Relaxed structures: RuAl

The outermost plane of Al on both faces of a (110) film of RuAl was replaced by Mg, Ti or Zr. The film has 12 atoms in its cell. They relaxed, at the in-plane lattice that an earlier step gave it.

A (110) film of RuAl, about 12 Å thick, relaxed in LDA (Quantum ESPRESSO):
12
Lattice="2.9547 0 0 0 4.1785 0 0 0 23.4545" pbc="T T F"
Ru 1.477 0 6.539
Al 0 2.089 6.508
Al 0 0 8.606
Ru 1.477 2.089 8.602
Ru 1.477 0 10.684
Al 0 2.089 10.678
Al 0 0 12.776
Ru 1.477 2.089 12.771
Al 0 2.089 14.848
Ru 1.477 0 14.853
Al 0 0 16.947
Ru 1.477 2.089 16.916

A (110) film of RuAl, about 12 Å thick, relaxed in rev-vdW-DF2 (CP2K):
12
Lattice="2.9547 0 0 0 4.1785 0 0 0 23.4545" pbc="T T F"
Ru 1.477 0 6.395
Al 0 2.089 6.357
Al 0 0 8.528
Ru 1.477 2.089 8.514
Al 0 2.089 10.645
Ru 1.477 0 10.658
Al 0 0 12.809
Ru 1.477 2.089 12.796
Ru 1.477 0 14.941
Al 0 2.089 14.927
Al 0 0 17.098
Ru 1.477 2.089 17.06

A (110) film of RuAl, about 12 Å thick, with Mg for the outermost Al, relaxed in LDA (Quantum ESPRESSO):
12
Lattice="2.9547 0 0 0 4.1785 0 0 0 23.4423" pbc="T T F"
Mg 0 2.089 5.958
Ru 1.477 0 6.777
Ru 1.477 2.089 8.39
Al 0 0 8.768
Al 0 2.089 10.572
Ru 1.477 0 10.751
Ru 1.477 2.089 12.691
Al 0 0 12.87
Al 0 2.089 14.674
Ru 1.477 0 15.052
Ru 1.477 2.089 16.666
Mg 0 0 17.484

A (110) film of RuAl, about 12 Å thick, with Ti for the outermost Al, relaxed in LDA (Quantum ESPRESSO):
12
Lattice="2.9547 0 0 0 4.1785 0 0 0 23.4423" pbc="T T F"
Ru 1.477 0 6.506
Ti 0 2.089 6.511
Ru 1.477 2.089 8.541
Al 0 0 8.612
Ru 1.477 0 10.65
Al 0 2.089 10.707
Al 0 0 12.735
Ru 1.477 2.089 12.792
Al 0 2.089 14.831
Ru 1.477 0 14.901
Ti 0 0 16.931
Ru 1.477 2.089 16.937

A (110) film of RuAl, about 12 Å thick, with Ti for the outermost Al, relaxed in rev-vdW-DF2 (CP2K):
12
Lattice="2.9547 0 0 0 4.1785 0 0 0 23.4423" pbc="T T F"
Ru 1.477 0 6.361
Ti 0 2.089 6.358
Al 0 0 8.533
Ru 1.477 2.089 8.455
Ru 1.477 0 10.619
Al 0 2.089 10.682
Al 0 0 12.761
Ru 1.477 2.089 12.823
Al 0 2.089 14.909
Ru 1.477 0 14.987
Ti 0 0 17.084
Ru 1.477 2.089 17.081

A (110) film of RuAl, about 12 Å thick, with Zr for the outermost Al, relaxed in LDA (Quantum ESPRESSO):
12
Lattice="2.9547 0 0 0 4.1785 0 0 0 23.4423" pbc="T T F"
Zr 0 2.089 6.281
Ru 1.477 0 6.48
Al 0 0 8.608
Ru 1.477 2.089 8.565
Ru 1.477 0 10.656
Al 0 2.089 10.695
Al 0 0 12.747
Ru 1.477 2.089 12.786
Al 0 2.089 14.834
Ru 1.477 0 14.878
Ru 1.477 2.089 16.962
Zr 0 0 17.161

A (110) film of RuAl, about 12 Å thick, with Zr for the outermost Al, relaxed in rev-vdW-DF2 (CP2K):
12
Lattice="2.9547 0 0 0 4.1785 0 0 0 23.4423" pbc="T T F"
Zr 0 2.089 6.08
Ru 1.477 0 6.361
Al 0 0 8.536
Ru 1.477 2.089 8.472
Ru 1.477 0 10.634
Al 0 2.089 10.659
Al 0 0 12.784
Ru 1.477 2.089 12.808
Al 0 2.089 14.906
Ru 1.477 0 14.97
Ru 1.477 2.089 17.081
Zr 0 0 17.362
